Relaxed structures: Be12Ti

In Be12Ti, one Ti atom in 4 was replaced by Mg, Sc or Hf. All runs used one cell of 52 atoms, in which the atoms and the lattice relaxed.

Be12Ti (I4/mmm), relaxed in r2SCAN (VASP):
{"group": "I4/mmm", "cell": {"a": 7.336, "c": 4.139}, "sites": [["Be", "8f", 0.25, 0.25, 0.25], ["Be", "8i", 0, 0.3514, 0], ["Be", "8j", 0, 0.2174, 0.5], ["Ti", "2a", 0, 0, 0]]}

Mg substituting for Ti in Be12Ti (I4/mmm), 1 in 4, relaxed in r2SCAN (VASP):
{"group": "I4/mmm", "cell": {"a": 10.402, "c": 8.31}, "sites": [["Be", "8h", 0.174, 0.174, 0.5], ["Be", "8h", 0.1782, 0.1782, 0], ["Be", "16k", 0.1756, 0.3244, 0.25], ["Be", "16l", 0.1092, 0.3907, 0.5], ["Be", "16m", 0.1088, 0.1088, 0.2528], ["Be", "16n", 0, 0.2489, 0.3748], ["Be", "16n", 0, 0.2528, 0.1254], ["Mg", "2a", 0, 0, 0], ["Ti", "2b", 0, 0, 0.5], ["Ti", "4d", 0, 0.5, 0.25]]}

Mg substituting for Ti in Be12Ti (I4/mmm), 1 in 4, relaxed in PBEsol (VASP):
{"group": "I4/mmm", "cell": {"a": 10.364, "c": 8.287}, "sites": [["Be", "8h", 0.1738, 0.1738, 0.5], ["Be", "8h", 0.1783, 0.1783, 0], ["Be", "16k", 0.1754, 0.3246, 0.25], ["Be", "16l", 0.1091, 0.3908, 0.5], ["Be", "16m", 0.1089, 0.1089, 0.253], ["Be", "16n", 0, 0.2489, 0.3749], ["Be", "16n", 0, 0.253, 0.1255], ["Mg", "2a", 0, 0, 0], ["Ti", "2b", 0, 0, 0.5], ["Ti", "4d", 0, 0.5, 0.25]]}

Sc substituting for Ti in Be12Ti (I4/mmm), 1 in 4, relaxed in r2SCAN (VASP):
{"group": "I4/mmm", "cell": {"a": 10.423, "c": 8.31}, "sites": [["Be", "8h", 0.1749, 0.1749, 0.5], ["Be", "8h", 0.1781, 0.1781, 0], ["Be", "16k", 0.1755, 0.3245, 0.25], ["Be", "16l", 0.1083, 0.3915, 0.5], ["Be", "16m", 0.1103, 0.1103, 0.253], ["Be", "16n", 0, 0.2502, 0.3749], ["Be", "16n", 0, 0.2514, 0.1256], ["Sc", "2a", 0, 0, 0], ["Ti", "2b", 0, 0, 0.5], ["Ti", "4d", 0, 0.5, 0.25]]}

Sc substituting for Ti in Be12Ti (I4/mmm), 1 in 4, relaxed in PBEsol (VASP):
{"group": "I4/mmm", "cell": {"a": 10.38, "c": 8.282}, "sites": [["Be", "8h", 0.1747, 0.1747, 0.5], ["Be", "8h", 0.1779, 0.1779, 0], ["Be", "16k", 0.1753, 0.3247, 0.25], ["Be", "16l", 0.1082, 0.3917, 0.5], ["Be", "16m", 0.1101, 0.1101, 0.2529], ["Be", "16n", 0, 0.2502, 0.3749], ["Be", "16n", 0, 0.2514, 0.1256], ["Sc", "2a", 0, 0, 0], ["Ti", "2b", 0, 0, 0.5], ["Ti", "4d", 0, 0.5, 0.25]]}

Hf substituting for Ti in Be12Ti (I4/mmm), 1 in 4, relaxed in r2SCAN (VASP):
{"group": "I4/mmm", "cell": {"a": 10.416, "c": 8.303}, "sites": [["Be", "8h", 0.1753, 0.1753, 0.5], ["Be", "8h", 0.1778, 0.1778, 0], ["Be", "16k", 0.1755, 0.3245, 0.25], ["Be", "16l", 0.1082, 0.3916, 0.5], ["Be", "16m", 0.1104, 0.1104, 0.2524], ["Be", "16n", 0, 0.2505, 0.1254], ["Be", "16n", 0, 0.2507, 0.3751], ["Hf", "2a", 0, 0, 0], ["Ti", "2b", 0, 0, 0.5], ["Ti", "4d", 0, 0.5, 0.25]]}

Hf substituting for Ti in Be12Ti (I4/mmm), 1 in 4, relaxed in PBEsol (VASP):
{"group": "I4/mmm", "cell": {"a": 10.376, "c": 8.277}, "sites": [["Be", "8h", 0.1751, 0.1751, 0.5], ["Be", "8h", 0.1777, 0.1777, 0], ["Be", "16k", 0.1753, 0.3247, 0.25], ["Be", "16l", 0.108, 0.3918, 0.5], ["Be", "16m", 0.1103, 0.1103, 0.2524], ["Be", "16n", 0, 0.2506, 0.1254], ["Be", "16n", 0, 0.2507, 0.3751], ["Hf", "2a", 0, 0, 0], ["Ti", "2b", 0, 0, 0.5], ["Ti", "4d", 0, 0.5, 0.25]]}
